Relaxed structures: V2Nb2C3Si

The amount of Ta in V2Nb2C3Si was varied, by putting it in place of one V atom (site 3 of 4) in cells of 48 and 16 atoms. In each cell the atoms and the lattice relaxed.

V2Nb2C3Si (P3m1), relaxed in r2SCAN+rVV10:
{"group": "P3m1", "cell": {"a": 3.063, "c": 22.266}, "sites": [["C", "1a", 0, 0, 0.515], ["C", "1a", 0, 0, 0.9958], ["C", "1b", "1/3", "2/3", 0.6211], ["C", "1b", "1/3", "2/3", 0.8755], ["C", "1c", "2/3", "1/3", 0.1005], ["C", "1c", "2/3", "1/3", 0.3964], ["Nb", "1a", 0, 0, 0.1559], ["Nb", "1a", 0, 0, 0.3403], ["Nb", "1b", "1/3", "2/3", 0.4556], ["Nb", "1c", "2/3", "1/3", 0.9352], ["Si", "1b", "1/3", "2/3", 0.248], ["Si", "1c", "2/3", "1/3", 0.7479], ["V", "1a", 0, 0, 0.6658], ["V", "1a", 0, 0, 0.8297], ["V", "1b", "1/3", "2/3", 0.0491], ["V", "1c", "2/3", "1/3", 0.568]]}

V2Nb2C3Si (P3m1), relaxed in HSE06:
{"group": "P3m1", "cell": {"a": 3.049, "c": 22.114}, "sites": [["C", "1a", 0, 0, 0.5163], ["C", "1a", 0, 0, 0.9949], ["C", "1b", "1/3", "2/3", 0.6221], ["C", "1b", "1/3", "2/3", 0.8743], ["C", "1c", "2/3", "1/3", 0.0991], ["C", "1c", "2/3", "1/3", 0.3975], ["Nb", "1a", 0, 0, 0.1544], ["Nb", "1a", 0, 0, 0.3416], ["Nb", "1b", "1/3", "2/3", 0.4564], ["Nb", "1c", "2/3", "1/3", 0.9338], ["Si", "1b", "1/3", "2/3", 0.2481], ["Si", "1c", "2/3", "1/3", 0.7478], ["V", "1a", 0, 0, 0.6669], ["V", "1a", 0, 0, 0.8288], ["V", "1b", "1/3", "2/3", 0.0485], ["V", "1c", "2/3", "1/3", 0.5694]]}

Ta substituting for V (site 3 of 4) in V2Nb2C3Si (P3m1), 8.33% Ta, relaxed in r2SCAN:
{"group": "P31m", "cell": {"a": 5.333, "c": 22.371}, "sites": [["C", "1a", 0, 0, 0.1266], ["C", "1a", 0, 0, 0.3791], ["C", "2b", "1/3", "2/3", 0.1262], ["C", "2b", "1/3", "2/3", 0.3791], ["C", "3c", 0, 0.3333, 0.6028], ["C", "3c", 0, 0.3385, 0.8973], ["C", "3c", 0, 0.6608, 0.0063], ["C", "3c", 0, 0.6667, 0.4849], ["Nb", "1a", 0, 0, 0.5439], ["Nb", "2b", "1/3", "2/3", 0.5438], ["Nb", "3c", 0, 0.3348, 0.0669], ["Nb", "3c", 0, 0.6657, 0.842], ["Nb", "3c", 0, 0.6667, 0.6584], ["Si", "1a", 0, 0, 0.75], ["Si", "2b", "1/3", "2/3", 0.7502], ["Si", "3c", 0, 0.3332, 0.2531], ["Ta", "1a", 0, 0, 0.9522], ["V", "2b", "1/3", "2/3", 0.9499], ["V", "3c", 0, 0.3333, 0.4321], ["V", "3c", 0, 0.6665, 0.1713], ["V", "3c", 0, 0.6667, 0.3349]]}

Ta substituting for V (site 3 of 4) in V2Nb2C3Si (P3m1), 8.33% Ta, relaxed in PBEsol:
{"group": "P31m", "cell": {"a": 5.289, "c": 22.318}, "sites": [["C", "1a", 0, 0, 0.126], ["C", "1a", 0, 0, 0.38], ["C", "2b", "1/3", "2/3", 0.1255], ["C", "2b", "1/3", "2/3", 0.38], ["C", "3c", 0, 0.3333, 0.6027], ["C", "3c", 0, 0.3393, 0.8973], ["C", "3c", 0, 0.6596, 0.0059], ["C", "3c", 0, 0.6667, 0.485], ["Nb", "1a", 0, 0, 0.5441], ["Nb", "2b", "1/3", "2/3", 0.5441], ["Nb", "3c", 0, 0.334, 0.0664], ["Nb", "3c", 0, 0.6661, 0.8422], ["Nb", "3c", 0, 0.6667, 0.658], ["Si", "1a", 0, 0, 0.7499], ["Si", "2b", "1/3", "2/3", 0.7502], ["Si", "3c", 0, 0.3333, 0.2531], ["Ta", "1a", 0, 0, 0.9519], ["V", "2b", "1/3", "2/3", 0.9498], ["V", "3c", 0, 0.3333, 0.4326], ["V", "3c", 0, 0.6664, 0.1703], ["V", "3c", 0, 0.6667, 0.3359]]}

Ta substituting for V (site 3 of 4) in V2Nb2C3Si (P3m1), 8.33% Ta, relaxed in r2SCAN+rVV10:
{"group": "P31m", "cell": {"a": 5.324, "c": 22.321}, "sites": [["C", "1a", 0, 0, 0.1268], ["C", "1a", 0, 0, 0.379], ["C", "2b", "1/3", "2/3", 0.1264], ["C", "2b", "1/3", "2/3", 0.379], ["C", "3c", 0, 0.3333, 0.6027], ["C", "3c", 0, 0.3387, 0.8974], ["C", "3c", 0, 0.6606, 0.0063], ["C", "3c", 0, 0.6667, 0.4847], ["Nb", "1a", 0, 0, 0.5437], ["Nb", "2b", "1/3", "2/3", 0.5437], ["Nb", "3c", 0, 0.3347, 0.0671], ["Nb", "3c", 0, 0.6658, 0.842], ["Nb", "3c", 0, 0.6667, 0.6584], ["Si", "1a", 0, 0, 0.75], ["Si", "2b", "1/3", "2/3", 0.7502], ["Si", "3c", 0, 0.3332, 0.2531], ["Ta", "1a", 0, 0, 0.9523], ["V", "2b", "1/3", "2/3", 0.9501], ["V", "3c", 0, 0.3333, 0.4319], ["V", "3c", 0, 0.6665, 0.1716], ["V", "3c", 0, 0.6667, 0.3346]]}

Ta substituting for V (site 3 of 4) in V2Nb2C3Si (P3m1), 8.33% Ta, relaxed in HSE06:
{"group": "P31m", "cell": {"a": 5.3, "c": 22.18}, "sites": [["C", "1a", 0, 0, 0.1279], ["C", "1a", 0, 0, 0.3781], ["C", "2b", "1/3", "2/3", 0.1275], ["C", "2b", "1/3", "2/3", 0.3781], ["C", "3c", 0, 0.3333, 0.6016], ["C", "3c", 0, 0.3396, 0.8984], ["C", "3c", 0, 0.6595, 0.0073], ["C", "3c", 0, 0.6667, 0.4835], ["Nb", "1a", 0, 0, 0.5429], ["Nb", "2b", "1/3", "2/3", 0.5429], ["Nb", "3c", 0, 0.3346, 0.0685], ["Nb", "3c", 0, 0.6663, 0.8431], ["Nb", "3c", 0, 0.6668, 0.6572], ["Si", "1a", 0, 0, 0.7498], ["Si", "2b", "1/3", "2/3", 0.7502], ["Si", "3c", 0, 0.3331, 0.2532], ["Ta", "1a", 0, 0, 0.9532], ["V", "2b", "1/3", "2/3", 0.9505], ["V", "3c", 0, 0.3332, 0.4307], ["V", "3c", 0, 0.6664, 0.1725], ["V", "3c", 0, 0.6668, 0.3339]]}

Ta substituting for V (site 3 of 4) in V2Nb2C3Si (P3m1), 25% Ta, relaxed in r2SCAN:
16
Lattice="3.1054 0 0 -1.5527 2.6894 0 0 0 22.3372" pbc="T T T"
Ta 0 1.793 1.094
C 1.553 0.896 2.367
Nb 0 0 3.607
Si 0 1.793 5.643
Nb 0 0 7.664
C 1.553 0.896 8.901
Nb 0 1.793 10.213
C 0 0 11.519
V 1.553 0.896 12.702
C 0 1.793 13.874
V 0 0 14.859
Si 1.553 0.896 16.653
V 0 0 18.454
C 0 1.793 19.439
Nb 1.553 0.896 20.756
C 0 0 22.123

Ta substituting for V (site 3 of 4) in V2Nb2C3Si (P3m1), 25% Ta, relaxed in PBEsol:
16
Lattice="3.0793 0 0 -1.5396 2.6667 0 0 0 22.3218" pbc="T T T"
Ta 0 1.778 1.097
C 1.54 0.889 2.373
Nb 0 0 3.598
Si 0 1.778 5.642
Nb 0 0 7.672
C 1.54 0.889 8.898
Nb 0 1.778 10.202
C 0 0 11.508
V 1.54 0.889 12.676
C 0 1.778 13.841
V 0 0 14.814
Si 1.54 0.889 16.639
V 0 0 18.469
C 0 1.778 19.44
Nb 1.54 0.889 20.758
C 0 0 22.11

Ta substituting for V (site 3 of 4) in V2Nb2C3Si (P3m1), 25% Ta, relaxed in r2SCAN+rVV10:
16
Lattice="3.0999 0 0 -1.5499 2.6846 0 0 0 22.3022" pbc="T T T"
Ta 0 1.79 1.092
C 1.55 0.895 2.364
Nb 0 0 3.603
Si 0 1.79 5.634
Nb 0 0 7.65
C 1.55 0.895 8.887
Nb 0 1.79 10.198
C 0 0 11.502
V 1.55 0.895 12.682
C 0 1.79 13.852
V 0 0 14.837
Si 1.55 0.895 16.626
V 0 0 18.423
C 0 1.79 19.407
Nb 1.55 0.895 20.724
C 0 0 22.088

Ta substituting for V (site 3 of 4) in V2Nb2C3Si (P3m1), 25% Ta, relaxed in HSE06:
16
Lattice="3.0873 0 0 -1.5436 2.6737 0 0 0 22.1708" pbc="T T T"
Ta 0 1.782 1.067
C 1.544 0.891 2.336
Nb 0 0 3.56
Si 0 1.782 5.606
Nb 0 0 7.637
C 1.544 0.891 8.862
Nb 0 1.782 10.159
C 0 0 11.464
V 1.544 0.891 12.637
C 0 1.782 13.791
V 0 0 14.771
Si 1.544 0.891 16.523
V 0 0 18.286
C 0 1.782 19.262
Nb 1.544 0.891 20.567
C 0 0 21.924
